Crystal record: Ni4In5Sn3 (P-43m)

Ni4In5Sn3 was built from PtIn2 (Fm-3m) by replacing 37.5% of the In by Mg in an ordered pattern, then replacing Pt by Ni, then replacing Mg by Sn.

How was it computed?
Structure relaxed by r2SCAN in a DFT program. Relaxed separately: the hybrid HSE06, PBEsol and the machine-learned potential PET-OMat-S.

Computing times, on virtual CPUs of a shared AMD EPYC server
Method | k-points | One run
r2SCAN | 6×6×6 | 68 s on 1 CPU
PBEsol | 6×6×6 | 41 s on 1 CPU
r2SCAN (second run) | 6×6×6 | 38 s on 1 CPU
HISS | 6×6×6 | 56 s on 12 CPUs
HSE06 | 6×6×6 | 59 s on 12 CPUs
PET-OMat-S | n/a | under 1 s on 1 CPU
PBEsol+DMFT (w2dynamics) | 6×6×6 | not given
One run is the wall time to compute the 12-atom cell from scratch, at fixed geometry with those k-points, plus any analysis of its bands, orbitals and charges, which differs between methods. DMFT's k-points and times are for primitive cells, which can have fewer atoms, and one run covers its bands and all the iterations of its loop.

The properties listed below are for a state with no moment on Ni. HSE06 tends to make a metal's bands too wide and its moments too large, so a GGA is often nearer to measurement. The density of states is a broadened average over interpolated bands, and can be 20% or more from the value at the Fermi level itself.

Where are the atoms?
The crystal is cubic (P-43m). Its primitive cell in fractional coordinates:
a, b, c = 6.165, 6.165, 6.165 Å; α, β, γ = 90°, 90°, 90°
In 0.75 0.75 0.75
In 0.75 0.25 0.25
In 0.25 0.75 0.25
In 0.25 0.25 0.75
In 0.75 0.25 0.75
Sn 0.25 0.25 0.25
Sn 0.25 0.75 0.75
Sn 0.75 0.75 0.25
Ni 0.0029 0.9971 0.0029
Ni 0.0029 0.5029 0.4971
Ni 0.4971 0.9971 0.4971
Ni 0.4971 0.5029 0.0029

What does the calculation predict?
Property | r2SCAN | HSE06 | PBEsol | PET-OMat-S
Formation energy (eV/atom) | −0.202 | −0.239 | −0.214 | −0.180
Volume per atom (Å³) | 19.52 | 19.46 | 19.22 | 20.15
Bulk modulus (GPa) | n/a | n/a | 97 | 79
Density of states within 0.4 eV of E_F (states/eV per atom) | 0.35 | 0.27 | 0.37 | n/a
Shear modulus (GPa) | n/a | n/a | 44 | 35
Debye temperature from elasticity (K) | n/a | n/a | 283 | 257

It has no band gap in r2SCAN. It has none in HISS or HSE06 either. Dynamical mean-field theory (PBEsol+DMFT in w2dynamics; U = 8.5 eV and J = 0.93 eV on Ni d) describes the paramagnet at 600 K. Such results depend on U and J. The paramagnet is a Fermi liquid. It has a mass enhancement of 1.1 and no large unscreened d moment.

What is known of its stability?
At 0 K, r2SCAN finds no imaginary vibration at the zone centre.